Relaxed structures: W3Re

Biaxial strain was applied to W3Re in the (001) plane. Positive strain is tensile. The atoms and the rest of the lattice relaxed, so that the only stress is the imposed one.

W3Re (Pm-3n), -1.5% biaxial strain in the (001) plane, relaxed in PBEsol (VASP):
{"group": "P4_2/mmc", "cell": {"a": 4.922, "c": 5.046}, "sites": [["Re", "2c", 0, 0.5, 0], ["W", "2e", 0, 0, 0.25], ["W", "4k", 0.2496, 0.5, 0.5]]}

W3Re (Pm-3n), -3% biaxial strain in the (001) plane, relaxed in PBEsol (VASP):
{"group": "P4_2/mmc", "cell": {"a": 4.847, "c": 5.097}, "sites": [["Re", "2c", 0, 0.5, 0], ["W", "2e", 0, 0, 0.25], ["W", "4k", 0.2492, 0.5, 0.5]]}

W3Re (Pm-3n), -4.5% biaxial strain in the (001) plane, other dimensions held, relaxed in PBEsol (VASP):
{"group": "P4_2/mmc", "cell": {"a": 4.772, "c": 4.997}, "sites": [["Re", "2c", 0, 0.5, 0], ["W", "2e", 0, 0, 0.25], ["W", "4k", 0.2493, 0.5, 0.5]]}
